Relaxed structures: AlP

A uniaxial stress strained AlP along [111]. Positive strain is tensile. The atoms and the rest of the lattice relaxed, so that the only stress is the imposed one.

AlP (F-43m), -1% uniaxial strain along [111], relaxed in PBEsol (Quantum ESPRESSO):
{"group": "R3m", "cell": {"a": 3.876, "c": 9.378}, "sites": [["Al", "3a", 0, 0, 0.0007], ["P", "3a", 0, 0, 0.7493]]}

AlP (F-43m), -1% uniaxial strain along [111], relaxed in r2SCAN (VASP):
{"group": "R3m", "cell": {"a": 3.878, "c": 9.384}, "sites": [["Al", "3a", 0, 0, 0.0006], ["P", "3a", 0, 0, 0.7494]]}

AlP (F-43m), +1% uniaxial strain along [111], relaxed in PBEsol (Quantum ESPRESSO):
{"group": "R3m", "cell": {"a": 3.859, "c": 9.567}, "sites": [["Al", "3a", 0, 0, 0.0006], ["P", "3a", 0, 0, 0.2494]]}

AlP (F-43m), +1% uniaxial strain along [111], relaxed in r2SCAN (VASP):
{"group": "R3m", "cell": {"a": 3.862, "c": 9.573}, "sites": [["Al", "3a", 0, 0, 0.9995], ["P", "3a", 0, 0, 0.7505]]}

AlP (F-43m), +2% uniaxial strain along [111], relaxed in PBEsol (Quantum ESPRESSO):
{"group": "R3m", "cell": {"a": 3.851, "c": 9.662}, "sites": [["Al", "3a", 0, 0, 0.9989], ["P", "3a", 0, 0, 0.7511]]}

AlP (F-43m), +2% uniaxial strain along [111], relaxed in r2SCAN (VASP):
{"group": "R3m", "cell": {"a": 3.855, "c": 9.668}, "sites": [["Al", "3a", 0, 0, 0.001], ["P", "3a", 0, 0, 0.249]]}

AlP (F-43m), +2% uniaxial strain along [111], other dimensions held, relaxed in PBEsol (Quantum ESPRESSO):
{"group": "R3m", "cell": {"a": 3.867, "c": 9.662}, "sites": [["Al", "3a", 0, 0, 0.9991], ["P", "3a", 0, 0, 0.7509]]}

AlP (F-43m), +2% uniaxial strain along [111], other dimensions held, relaxed in r2SCAN (VASP):
{"group": "R3m", "cell": {"a": 3.87, "c": 9.668}, "sites": [["Al", "3a", 0, 0, 0.0009], ["P", "3a", 0, 0, 0.2491]]}
